Computed properties of Lu2InS (R-3m)

This crystal was derived from Sc2InS (R-3m) by replacing Sc by Lu.

r2SCAN: meta-GGA DFT (our DFT code), gave the structure
HSE06: hybrid DFT (our DFT code), relaxed for itself

Computing times, on virtual CPUs of a shared AMD EPYC server
Method | k-points | One run
r2SCAN (our DFT code) | 12×12×12 | 72 s on 1 CPU
r2SCAN+rVV10 (our DFT code) | 12×12×12 | 49 s on 1 CPU
HSE06 (our DFT code) | 10×10×10 | 36 s on 12 CPUs
One run is the wall time to compute the 4-atom cell from scratch, at fixed geometry with those k-points, plus any analysis of its bands, orbitals and charges, which differs between methods.

The formation energy's elemental references include the S8 molecule. The plasma energy is the unscreened one, from the bands' slopes on the Fermi surface, which was sampled on a fine grid of its own, and not on the k-mesh. It is not the plasmon's energy, which is shifted by transitions between bands. Among metals that have been measured, Drude fits to optical data mostly come within 10% of such values for simple and noble metals. They are up to about 40% lower for transition metals and their compounds, and lower still for strongly correlated ones. The mean over directions is a root mean square. The resistivity is only the part that phonons cause in a perfect, ordered crystal, by the Boltzmann equation with harmonic phonons and no thermal expansion. In tests, half of 74 compounds measured 1.1 to 2 times r2SCAN's value, or 1.2 to 2.1 times PBEsol's, in part from their defects. A quarter measured more, carbides often several times as much, and a few about a third less than was computed. The mean over directions is the inverse of the mean conductivity, and is near a polycrystal's value. HSE06 tends to make a metal's bands too wide and its moments too large, so a GGA is often nearer to measurement.

Trigonal, R-3m (No. 166, hexagonal axes), with a = 3.696 Å, c = 23.293 Å
S 3b (0, 0, 1/2)
Lu 6c (0, 0, 0.2347)
In 3a (0, 0, 0)

At 0 K, r2SCAN finds no imaginary vibration in a supercell of 256 atoms.

Property | r2SCAN | HSE06
Formation energy (eV/atom) | −1.310 | −1.258
Volume per atom (Å³) | 22.96 | 23.29
Resistivity from phonons at 300 K (mean over directions), in μΩ cm | 34.0 | n/a
Drude plasma energy (mean over directions), in eV | 4.23 | n/a

It has no band gap in r2SCAN, and the states at the Fermi level are mainly Lu d. It has none in HSE06 either. PBEsol in our DFT code disagrees on the resistivity from phonons at 300 K (mean over directions), giving 24.8 μΩ cm. Local-orbital PBEsol in the program CP2K has no result, as its relaxation didn't settle in 14 steps.